Relaxed structures: Ba3SnTi2O9

A uniaxial stress strained Ba3SnTi2O9 along [001]. Positive strain is tensile. The atoms and the rest of the lattice relaxed, so that the only stress is the imposed one.

Ba3SnTi2O9 (P4/mmm), unstable to distortion according to a learned potential, relaxed in PBE (VASP):
{"group": "P4/mmm", "cell": {"a": 4.092, "c": 12.227}, "sites": [["Ba", "1a", 0, 0, 0], ["Ba", "2g", 0, 0, 0.3262], ["O", "1c", 0.5, 0.5, 0], ["O", "2e", 0, 0.5, 0.5], ["O", "2h", 0.5, 0.5, 0.325], ["O", "4i", 0, 0.5, 0.1632], ["Sn", "1d", 0.5, 0.5, 0.5], ["Ti", "2h", 0.5, 0.5, 0.1634]]}

Ba3SnTi2O9 (P4/mmm), -1.6% uniaxial strain along [001], relaxed in PBE (VASP):
{"group": "P4/mmm", "cell": {"a": 4.109, "c": 12.031}, "sites": [["Ba", "1a", 0, 0, 0], ["Ba", "2g", 0, 0, 0.3265], ["O", "1c", 0.5, 0.5, 0], ["O", "2e", 0, 0.5, 0.5], ["O", "2h", 0.5, 0.5, 0.3253], ["O", "4i", 0, 0.5, 0.1632], ["Sn", "1d", 0.5, 0.5, 0.5], ["Ti", "2h", 0.5, 0.5, 0.1635]]}

Ba3SnTi2O9 (P4/mmm), -0.8% uniaxial strain along [001], relaxed in PBE (VASP):
{"group": "P4/mmm", "cell": {"a": 4.1, "c": 12.129}, "sites": [["Ba", "1a", 0, 0, 0], ["Ba", "2g", 0, 0, 0.3263], ["O", "1c", 0.5, 0.5, 0], ["O", "2e", 0, 0.5, 0.5], ["O", "2h", 0.5, 0.5, 0.3251], ["O", "4i", 0, 0.5, 0.1632], ["Sn", "1d", 0.5, 0.5, 0.5], ["Ti", "2h", 0.5, 0.5, 0.1634]]}

Ba3SnTi2O9 (P4/mmm), +0.8% uniaxial strain along [001], relaxed in PBE (VASP):
{"group": "P4/mmm", "cell": {"a": 4.083, "c": 12.325}, "sites": [["Ba", "1a", 0, 0, 0], ["Ba", "2g", 0, 0, 0.326], ["O", "1c", 0.5, 0.5, 0], ["O", "2e", 0, 0.5, 0.5], ["O", "2h", 0.5, 0.5, 0.3248], ["O", "4i", 0, 0.5, 0.1631], ["Sn", "1d", 0.5, 0.5, 0.5], ["Ti", "2h", 0.5, 0.5, 0.1633]]}

Ba3SnTi2O9 (P4/mmm), +1.6% uniaxial strain along [001], relaxed in PBE (VASP):
{"group": "P4/mmm", "cell": {"a": 4.075, "c": 12.423}, "sites": [["Ba", "1a", 0, 0, 0], ["Ba", "2g", 0, 0, 0.3258], ["O", "1c", 0.5, 0.5, 0], ["O", "2e", 0, 0.5, 0.5], ["O", "2h", 0.5, 0.5, 0.3246], ["O", "4i", 0, 0.5, 0.1631], ["Sn", "1d", 0.5, 0.5, 0.5], ["Ti", "2h", 0.5, 0.5, 0.1633]]}

Ba3SnTi2O9 (P4/mmm), +1.6% uniaxial strain along [001], other dimensions held, relaxed in PBE (VASP):
{"group": "P4/mmm", "cell": {"a": 4.092, "c": 12.423}, "sites": [["Ba", "1a", 0, 0, 0], ["Ba", "2g", 0, 0, 0.3257], ["O", "1c", 0.5, 0.5, 0], ["O", "2e", 0, 0.5, 0.5], ["O", "2h", 0.5, 0.5, 0.3245], ["O", "4i", 0, 0.5, 0.163], ["Sn", "1d", 0.5, 0.5, 0.5], ["Ti", "2h", 0.5, 0.5, 0.1632]]}
